FeCoNi10 (C2/m)

This crystal was modelled from CoNi5 (Cmmm) by replacing 50% of the Co by Fe in an ordered pattern.

How was it computed?
r2SCAN: meta-GGA DFT (VASP), gave the structure
PBEsol: plane-wave DFT (VASP), relaxed for itself
MACE-MPA-0: machine-learned potential, relaxed for itself
SOGGA: plane-wave DFT (VASP), at the r2SCAN geometry

Computing times, on virtual CPUs of a shared AMD EPYC server
Method | k-points | One run
r2SCAN (VASP) | 7×7×7 | not given
PBEsol (VASP) | 7×7×7 | not given
SOGGA (VASP) | 7×7×7 | not given
MACE-MPA-0 | n/a | under 1 s on 1 CPU
PBEsol+DMFT (w2dynamics) | 8×8×6 | 24 min on 16 CPUs
One run is the wall time to compute the 12-atom cell from scratch, at fixed geometry with those k-points, plus any analysis of its bands, orbitals and charges, which differs between methods. DMFT's k-points and times are for primitive cells, which can have fewer atoms, and one run covers its bands and all the iterations of its loop.

r2SCAN tends to overstate a metal's moments. SOGGA is a GGA for solids, which keeps the gradient expansion to second order. The density of states is a broadened average over interpolated bands, and can be 20% or more from the value at the Fermi level itself. The spins were started parallel, and another order may lie lower.

Where are the atoms?
The crystal is monoclinic, C2/m (No. 12), with a = 6.997 Å, b = 6.992 Å, c = 5.507 Å, β = 108.6°. Its sites are Fe 2a (0, 0, 0); Co 2b (0, 1/2, 0); Ni 4e (1/4, 1/4, 0), 4i (0.168, 0, 0.669), 4i (0.333, 0, 0.327), 8j (0.084, 0.251, 0.334).

What does the calculation predict?
Property | r2SCAN | PBEsol | MACE-MPA-0 | SOGGA
Formation energy (eV/atom) | −0.043 | −0.026 | −0.028 | n/a
Spin moment per atom (μB) | 1.00 | 0.88 | n/a | 0.90
Volume per atom (Å³) | 10.64 | 10.44 | 11.01 | n/a
Bulk modulus (GPa) | n/a | n/a | 212 | n/a
Density of states within 0.4 eV of E_F (states/eV per atom) | 0.95 | 1.21 | n/a | 1.22

It has no band gap in r2SCAN, and the states at the Fermi level are mainly Ni d. In Quantum ESPRESSO, PBEsol converged to another spin state. Dynamical mean-field theory (PBEsol+DMFT in w2dynamics; U = 7.3 eV and J = 0.88 eV on Co d; U = 6.6 eV and J = 0.82 eV on Fe d; U = 8.5 eV and J = 0.93 eV on Ni d) describes the paramagnet at 600 K. Such results depend on U and J. The paramagnet is a metal whose carriers scatter off the localised d electrons of Fe, so no mass enhancement is given. It has unscreened d moments of up to 2.6 μB.

What is known of its stability?
At 0 K, MACE-MPA-0 finds no imaginary vibration in a supercell of 48 atoms.